Relaxed structures: VMoN2

Films of VMoN2 with (11-20) faces were cut to different thicknesses. Each has the bulk's composition, and bare surfaces. The in-plane lattice was held at the bulk's, and all atoms relaxed.

The (11-20) surface of VMoN2 (P-6m2), 4.2 Å film, relaxed in PBE (VASP):
12
Lattice="5.4742 0 0 0 4.8878 0 0 0 15.8219" pbc="T T F"
N 1.35 0.746 6.591
N 4.125 0.746 6.591
Mo 2.737 4.159 6.618
V 0 4.223 6.701
V 0 1.55 7.911
Mo 2.737 1.621 7.911
N 1.319 3.203 7.911
N 4.155 3.203 7.911
V 0 4.223 9.121
N 1.35 0.746 9.231
N 4.125 0.746 9.231
Mo 2.737 4.159 9.204

The (11-20) surface of VMoN2 (P-6m2), 5.6 Å film, relaxed in PBE (VASP):
16
Lattice="5.4742 0 0 0 4.8878 0 0 0 17.2329" pbc="T T F"
N 1.336 0.726 6.594
N 4.138 0.726 6.594
Mo 2.737 4.169 6.625
V 0 4.216 6.682
V 0 1.607 7.893
Mo 2.737 1.631 7.854
N 1.323 3.238 7.89
N 4.151 3.238 7.89
N 1.323 0.794 9.343
N 4.151 0.794 9.343
V 0 4.051 9.34
Mo 2.737 4.075 9.379
Mo 2.737 1.725 10.608
V 0 1.772 10.551
N 1.336 3.17 10.639
N 4.138 3.17 10.639

The (11-20) surface of VMoN2 (P-6m2), 7.1 Å film, relaxed in PBE (VASP):
20
Lattice="5.4742 0 0 0 4.8878 0 0 0 18.6439" pbc="T T F"
N 1.342 0.724 6.596
N 4.132 0.724 6.596
Mo 2.737 4.168 6.593
V 0 4.213 6.669
V 0 1.61 7.891
Mo 2.737 1.636 7.871
N 1.332 3.242 7.905
N 4.143 3.242 7.905
N 1.333 0.818 9.322
N 4.141 0.818 9.322
V 0 4.065 9.322
Mo 2.737 4.059 9.322
N 1.332 3.242 10.738
N 4.143 3.242 10.738
V 0 1.61 10.753
Mo 2.737 1.636 10.773
N 1.342 0.724 12.047
N 4.132 0.724 12.047
V 0 4.213 11.974
Mo 2.737 4.168 12.051

The (11-20) surface of VMoN2 (P-6m2), 8.5 Å film, relaxed in PBE (VASP):
24
Lattice="5.4742 0 0 0 4.8878 0 0 0 20.0549" pbc="T T F"
N 1.34 0.724 6.592
N 4.135 0.724 6.592
Mo 2.737 4.167 6.611
V 0 4.215 6.68
V 0 1.611 7.889
Mo 2.737 1.636 7.85
N 1.326 3.239 7.91
N 4.148 3.239 7.91
N 1.329 0.817 9.326
N 4.145 0.817 9.326
V 0 4.07 9.331
Mo 2.737 4.069 9.341
V 0 1.627 10.724
Mo 2.737 1.625 10.714
N 1.329 3.261 10.729
N 4.145 3.261 10.729
N 1.326 0.795 12.145
N 4.148 0.795 12.145
V 0 4.054 12.165
Mo 2.737 4.08 12.204
Mo 2.737 1.723 13.444
V 0 1.771 13.375
N 1.34 3.168 13.463
N 4.135 3.168 13.463
